Relaxed structures: WMoN2

One point defect at a time was put into WMoN2: Mo-on-W antisite; O interstitial; B interstitial. The perfect cell has 32 atoms. Its lattice was held, and the atoms relaxed.

A neutral O interstitial in WMoN2 (P63/mmc), 32-atom cell, relaxed in PBEsol (VASP):
{"group": "P3m1", "cell": {"a": 5.663, "c": 11.427}, "sites": [["Mo", "1b", "1/3", "2/3", 0.2511], ["Mo", "1b", "1/3", "2/3", 0.7727], ["Mo", "3d", 0.3343, 0.1672, 0.2411], ["Mo", "3d", 0.3359, 0.168, 0.7496], ["N", "1a", 0, 0, 0.1195], ["N", "1a", 0, 0, 0.3569], ["N", "1c", "2/3", "1/3", 0.6256], ["N", "1c", "2/3", "1/3", 0.8672], ["N", "3d", 0.0016, 0.5008, 0.1271], ["N", "3d", 0.1619, 0.3239, 0.8783], ["N", "3d", 0.1894, 0.3787, 0.6534], ["N", "3d", 0.5008, 0.0016, 0.3672], ["O", "1a", 0, 0, 0.5607], ["W", "1b", "1/3", "2/3", 0.0057], ["W", "1b", "1/3", "2/3", 0.5145], ["W", "3d", 0.3389, 0.1695, 0.998], ["W", "3d", 0.3512, 0.1756, 0.4818]]}

A neutral B interstitial in WMoN2 (P63/mmc), 32-atom cell, relaxed in PBEsol (VASP):
33
Lattice="0 2.8316 -4.9045 0 2.8316 4.9045 11.4269 0 0" pbc="T T T"
W 0.021 2.83 -4.842
Mo 8.666 2.753 -4.672
N 7.356 2.764 -3.06
N 10.041 2.797 -3.116
W 0.024 1.39 -2.392
W 0.042 4.221 -2.41
Mo 8.642 4.221 -2.272
Mo 8.6 1.39 -2.216
N 4.256 2.803 -1.814
N 1.479 2.807 -1.641
N 6.71 1.39 -1.168
N 9.972 1.39 -0.658
N 7.304 4.221 -0.677
N 10.093 4.221 -0.743
W 5.623 2.936 -0.253
W 5.623 5.507 -0.253
Mo 2.833 2.794 -0.086
W 0.021 2.782 0.062
B 7.099 1.39 0.202
Mo 8.666 2.858 0.233
N 4.283 1.39 0.642
N 4.146 4.221 0.667
N 1.508 1.39 0.815
N 1.434 4.221 0.813
N 7.356 2.847 1.845
N 10.041 2.814 1.788
W 5.654 4.221 2.12
W 5.74 1.39 2.181
Mo 2.869 1.39 2.376
Mo 2.836 4.221 2.374
N 4.256 2.809 3.09
N 1.479 2.804 3.263
Mo 2.833 2.817 4.818
